W3SnSe4Te4 (Pmm2)

W3SnSe4Te4 was derived from W3MoSe4Te4 (Pmm2; itself made from WSe2 by substitution) by replacing Mo by V, then replacing V by Sn.

How was it computed?
Our DFT code relaxed the cell in r2SCAN+rVV10, with our DFT code's soft PAW datasets, plane waves to 500 eV, Gaussian smearing of 0.1 eV. That geometry also served for the hybrid HSE06 (our DFT code). A copy was also relaxed with rVV10 (our DFT code).

Computing times, on virtual CPUs of a shared AMD EPYC server
Method | k-points | One run
r2SCAN+rVV10 (our DFT code) | 9×3×6 | 95 s on 2 CPUs
rVV10 (our DFT code) | 9×3×6 | 2 min on 1 CPU
r2SCAN (our DFT code) | 9×3×6 | 62 s on 2 CPUs
TM (VASP) | 9×3×6 | not given
HSE06 (our DFT code) | 9×3×6 | 76 s on 12 CPUs
HSEsol (our DFT code) | 9×3×6 | 2 min on 12 CPUs
One run is the wall time to compute the 12-atom cell from scratch, at fixed geometry with those k-points, plus any analysis of its bands, orbitals and charges, which differs between methods.

A machine-learned potential finds that this structure, once disturbed, distorts and gains at least 43 meV per atom. HSE06 tends to make a metal's bands too wide and its moments too large, so a GGA is often nearer to measurement. The density of states is a broadened average over interpolated bands, and can be 20% or more from the value at the Fermi level itself.

Where are the atoms?
data_W3SnSe4Te4
_symmetry_space_group_name_H-M 'Pmm2'
_symmetry_Int_Tables_number 25
_cell_length_a 3.498
_cell_length_b 13.626
_cell_length_c 6.346
_cell_angle_alpha 90
_cell_angle_beta 90
_cell_angle_gamma 90
loop_
_atom_site_label
_atom_site_fract_x
_atom_site_fract_y
_atom_site_fract_z
Se1 0.5 0.1232 0.1278
Se2 0 0.3812 0.3447
Sn1 0 0 0.3225
Te1 0.5 0.3728 0.849
Te2 0 0.1346 0.6745
W1 0.5 0.5 0.1946
W2 0.5 0 0.8308
W3 0 0.5 0.6601

What does the calculation predict?
Property | Method and value
Formation energy (eV/atom) | r2SCAN+rVV10 gives −0.131, rVV10 gives −0.033
Volume per atom (Å³) | r2SCAN+rVV10 gives 25.20, rVV10 gives 26.22
Bulk modulus (GPa) | rVV10 gives 37
Density of states within 0.4 eV of E_F (states/eV per atom) | r2SCAN+rVV10 gives 0.26, HSE06 gives 0.19, rVV10 gives 0.33

It has no band gap in r2SCAN+rVV10, and the states at the Fermi level are mainly W d and Se p. It has none in HSE06 or HSEsol either.

What is known of its stability?
At 0 K, r2SCAN+rVV10 finds no imaginary vibration at the zone centre.